Relaxed structures: Cu3Pt

Films of Cu3Pt with (111) faces were cut to different thicknesses. Each has the bulk's composition, and bare surfaces. The in-plane lattice was held at the bulk's, and all atoms relaxed.

The (111) surface of Cu3Pt (Pm-3m), 4.2 Å film, relaxed in PBEsol (Quantum ESPRESSO):
8
Lattice="5.1774 0 0 -2.5887 4.4838 0 0 0 15.1183" pbc="T T F"
Cu 1.259 0.727 6.487
Cu 3.918 0.727 6.487
Cu 2.589 3.03 6.487
Pt 0 2.989 6.593
Pt 2.589 1.495 8.526
Cu 0 1.454 8.631
Cu -1.33 3.757 8.631
Cu 1.33 3.757 8.631

The (111) surface of Cu3Pt (Pm-3m), 4.2 Å film, relaxed in PBE (CP2K):
8
Lattice="5.2842 0 0 -2.6421 4.5762 0 0 0 15.1183" pbc="T T F"
Cu 1.286 0.742 6.47
Cu 3.998 0.742 6.47
Cu 2.642 3.092 6.47
Pt 0 3.051 6.574
Pt 2.642 1.525 8.544
Cu 0 1.485 8.648
Cu -1.356 3.834 8.648
Cu 1.356 3.834 8.648

The (111) surface of Cu3Pt (Pm-3m), 6.4 Å film, relaxed in PBEsol (Quantum ESPRESSO):
12
Lattice="5.1774 0 0 -2.5887 4.4838 0 0 0 17.2366" pbc="T T F"
Cu 1.272 0.734 6.514
Cu 3.906 0.734 6.514
Pt 0 2.989 6.537
Cu 2.589 3.016 6.514
Cu 0 1.495 8.618
Pt 2.589 1.495 8.618
Cu -1.294 3.736 8.618
Cu 1.294 3.736 8.618
Pt 0 0 10.7
Cu -1.272 2.255 10.723
Cu 1.272 2.255 10.723
Cu 0 4.457 10.723

The (111) surface of Cu3Pt (Pm-3m), 6.4 Å film, relaxed in PBE (CP2K):
12
Lattice="5.2842 0 0 -2.6421 4.5762 0 0 0 17.2366" pbc="T T F"
Cu 1.305 0.754 6.46
Cu 3.979 0.754 6.46
Pt 0 3.051 6.501
Cu 2.642 3.069 6.46
Cu 0 1.525 8.618
Pt 2.642 1.525 8.618
Cu -1.321 3.814 8.618
Cu 1.321 3.814 8.618
Pt 0 0 10.735
Cu -1.305 2.297 10.777
Cu 1.305 2.297 10.777
Cu 0 4.558 10.777

The (111) surface of Cu3Pt (Pm-3m), 8.5 Å film, relaxed in PBEsol (Quantum ESPRESSO):
16
Lattice="5.1774 0 0 -2.5887 4.4838 0 0 0 19.3549" pbc="T T F"
Cu 1.271 0.734 6.512
Cu 3.906 0.734 6.512
Pt 0 2.989 6.542
Cu 2.589 3.016 6.512
Cu 0 1.488 8.624
Pt 2.589 1.495 8.617
Cu -1.3 3.74 8.624
Cu 1.3 3.74 8.624
Pt 0 0 10.738
Cu 2.589 0.006 10.731
Cu 1.3 2.239 10.731
Cu 3.878 2.239 10.731
Cu 1.317 0.761 12.843
Cu 3.86 0.761 12.843
Pt 0 2.989 12.813
Cu 2.589 2.963 12.843

The (111) surface of Cu3Pt (Pm-3m), 8.5 Å film, relaxed in PBE (CP2K):
16
Lattice="5.2842 0 0 -2.6421 4.5762 0 0 0 19.3549" pbc="T T F"
Cu 1.304 0.753 6.43
Cu 3.981 0.753 6.43
Cu 2.642 3.071 6.43
Pt 0 3.051 6.497
Cu 0 1.517 8.613
Pt 2.642 1.525 8.583
Cu -1.329 3.818 8.613
Cu 1.329 3.818 8.613
Cu 2.642 0.009 10.742
Cu 1.329 2.284 10.742
Cu 3.955 2.284 10.742
Pt 0 0 10.772
Cu 1.338 0.773 12.925
Cu 3.946 0.773 12.925
Cu 2.642 3.031 12.925
Pt 0 3.051 12.858

The (111) surface of Cu3Pt (Pm-3m), 10.6 Å film, relaxed in PBEsol (Quantum ESPRESSO):
20
Lattice="5.1774 0 0 -2.5887 4.4838 0 0 0 21.4732" pbc="T T F"
Cu 1.272 0.734 6.512
Cu 3.906 0.734 6.512
Pt 0 2.989 6.533
Cu 2.589 3.015 6.512
Cu 0 1.491 8.621
Pt 2.589 1.495 8.62
Cu -1.298 3.738 8.621
Cu 1.298 3.738 8.621
Pt 0 0 10.737
Cu 2.589 0 10.737
Cu -1.294 2.242 10.737
Cu 1.294 2.242 10.737
Cu 1.291 0.745 12.852
Cu 3.887 0.745 12.852
Pt 0 2.989 12.853
Cu 2.589 2.993 12.852
Pt 2.589 1.495 14.94
Cu 0 1.469 14.961
Cu -1.317 3.749 14.961
Cu 1.317 3.749 14.961

The (111) surface of Cu3Pt (Pm-3m), 10.6 Å film, relaxed in PBE (CP2K):
20
Lattice="5.2842 0 0 -2.6421 4.5762 0 0 0 21.4732" pbc="T T F"
Cu 1.308 0.755 6.412
Cu 3.976 0.755 6.412
Pt 0 3.051 6.447
Cu 2.642 3.066 6.412
Cu 0 1.52 8.567
Pt 2.642 1.525 8.578
Cu -1.326 3.816 8.567
Cu 1.326 3.816 8.567
Pt 0 0 10.737
Cu 2.642 0 10.737
Cu -1.321 2.288 10.737
Cu 1.321 2.288 10.737
Cu 1.316 0.76 12.906
Cu 3.968 0.76 12.906
Pt 0 3.051 12.896
Cu 2.642 3.056 12.906
Pt 2.642 1.525 15.026
Cu 0 1.51 15.061
Cu -1.334 3.821 15.061
Cu 1.334 3.821 15.061
